Relaxed structures: Pd5Sn

In Pd5Sn, every Sn atom was replaced by Al or Pb. Each began in the structure of Pd5Sn, and the atoms and the lattice relaxed within its symmetry.

Pd5Sn (C2/m), relaxed in r2SCAN-L (VASP):
{"group": "C2/m", "cell": {"a": 4.881, "b": 8.543, "c": 4.846, "beta": 108.66}, "sites": [["Pd", "2a", 0, 0, 0], ["Pd", "4g", 0, 0.3333, 0], ["Pd", "4h", 0, 0.1661, 0.5], ["Sn", "2d", 0, 0.5, 0.5]]}

Pd5Sn (C2/m), relaxed in HISS (our DFT code):
{"group": "C2/m", "cell": {"a": 4.831, "b": 8.486, "c": 4.777, "beta": 108.32}, "sites": [["Pd", "2a", 0, 0, 0], ["Pd", "4g", 0, 0.3349, 0], ["Pd", "4h", 0, 0.166, 0.5], ["Sn", "2d", 0, 0.5, 0.5]]}

Pd5Al (C2/m), relaxed in PBEsol (our DFT code):
{"group": "C2/m", "cell": {"a": 4.706, "b": 8.25, "c": 4.685, "beta": 108.76}, "sites": [["Al", "2d", 0, 0.5, 0.5], ["Pd", "2a", 0, 0, 0], ["Pd", "4g", 0, 0.336, 0], ["Pd", "4h", 0, 0.1659, 0.5]]}

Pd5Al (C2/m), relaxed in r2SCAN-L (VASP):
{"group": "C2/m", "cell": {"a": 4.764, "b": 8.373, "c": 4.736, "beta": 108.53}, "sites": [["Al", "2d", 0, 0.5, 0.5], ["Pd", "2a", 0, 0, 0], ["Pd", "4g", 0, 0.3371, 0], ["Pd", "4h", 0, 0.1658, 0.5]]}

Pd5Al (C2/m), relaxed in HSE06 (our DFT code):
{"group": "C2/m", "cell": {"a": 4.744, "b": 8.308, "c": 4.699, "beta": 108.57}, "sites": [["Al", "2d", 0, 0.5, 0.5], ["Pd", "2a", 0, 0, 0], ["Pd", "4g", 0, 0.3369, 0], ["Pd", "4h", 0, 0.1661, 0.5]]}

Pd5Al (C2/m), relaxed in HISS (our DFT code):
{"group": "C2/m", "cell": {"a": 4.735, "b": 8.318, "c": 4.688, "beta": 108.38}, "sites": [["Al", "2d", 0, 0.5, 0.5], ["Pd", "2a", 0, 0, 0], ["Pd", "4g", 0, 0.3372, 0], ["Pd", "4h", 0, 0.1659, 0.5]]}

Pd5Pb (C2/m), relaxed in PBEsol (our DFT code):
{"group": "C2/m", "cell": {"a": 4.862, "b": 8.508, "c": 4.824, "beta": 108.79}, "sites": [["Pb", "2d", 0, 0.5, 0.5], ["Pd", "2a", 0, 0, 0], ["Pd", "4g", 0, 0.3298, 0], ["Pd", "4h", 0, 0.166, 0.5]]}

Pd5Pb (C2/m), relaxed in r2SCAN-L (VASP):
{"group": "C2/m", "cell": {"a": 4.945, "b": 8.647, "c": 4.904, "beta": 108.91}, "sites": [["Pb", "2d", 0, 0.5, 0.5], ["Pd", "2a", 0, 0, 0], ["Pd", "4g", 0, 0.33, 0], ["Pd", "4h", 0, 0.1661, 0.5]]}

Pd5Pb (C2/m), relaxed in HSE06 (our DFT code):
{"group": "C2/m", "cell": {"a": 4.902, "b": 8.569, "c": 4.852, "beta": 108.74}, "sites": [["Pb", "2d", 0, 0.5, 0.5], ["Pd", "2a", 0, 0, 0], ["Pd", "4g", 0, 0.3319, 0], ["Pd", "4h", 0, 0.1662, 0.5]]}

Pd5Pb (C2/m), relaxed in HISS (our DFT code):
{"group": "C2/m", "cell": {"a": 4.896, "b": 8.555, "c": 4.845, "beta": 108.77}, "sites": [["Pb", "2d", 0, 0.5, 0.5], ["Pd", "2a", 0, 0, 0], ["Pd", "4g", 0, 0.3326, 0], ["Pd", "4h", 0, 0.1663, 0.5]]}

Pd5Al (C2/m), held on the lattice of Pd5Sn, relaxed in r2SCAN (our DFT code):
{"group": "C2/m", "cell": {"a": 4.843, "b": 8.485, "c": 4.806, "beta": 108.59}, "sites": [["Al", "2d", 0, 0.5, 0.5], ["Pd", "2a", 0, 0, 0], ["Pd", "4g", 0, 0.3372, 0], ["Pd", "4h", 0, 0.1657, 0.5]]}

Pd5Al (C2/m), held on the lattice of Pd5Sn, relaxed in PBEsol (our DFT code):
{"group": "C2/m", "cell": {"a": 4.807, "b": 8.416, "c": 4.776, "beta": 108.64}, "sites": [["Al", "2d", 0, 0.5, 0.5], ["Pd", "2a", 0, 0, 0], ["Pd", "4g", 0, 0.3362, 0], ["Pd", "4h", 0, 0.1658, 0.5]]}

Pd5Al (C2/m), held on the lattice of Pd5Sn, relaxed in r2SCAN-L (VASP):
{"group": "C2/m", "cell": {"a": 4.881, "b": 8.543, "c": 4.846, "beta": 108.66}, "sites": [["Al", "2d", 0, 0.5, 0.5], ["Pd", "2a", 0, 0, 0], ["Pd", "4g", 0, 0.3375, 0], ["Pd", "4h", 0, 0.1659, 0.5]]}

Pd5Al (C2/m), held on the lattice of Pd5Sn, relaxed in HSE06 (our DFT code):
{"group": "C2/m", "cell": {"a": 4.839, "b": 8.495, "c": 4.789, "beta": 108.38}, "sites": [["Al", "2d", 0, 0.5, 0.5], ["Pd", "2a", 0, 0, 0], ["Pd", "4g", 0, 0.3374, 0], ["Pd", "4h", 0, 0.1657, 0.5]]}

Pd5Al (C2/m), held on the lattice of Pd5Sn, relaxed in HISS (our DFT code):
{"group": "C2/m", "cell": {"a": 4.831, "b": 8.489, "c": 4.777, "beta": 108.31}, "sites": [["Al", "2d", 0, 0.5, 0.5], ["Pd", "2a", 0, 0, 0], ["Pd", "4g", 0, 0.3378, 0], ["Pd", "4h", 0, 0.1657, 0.5]]}
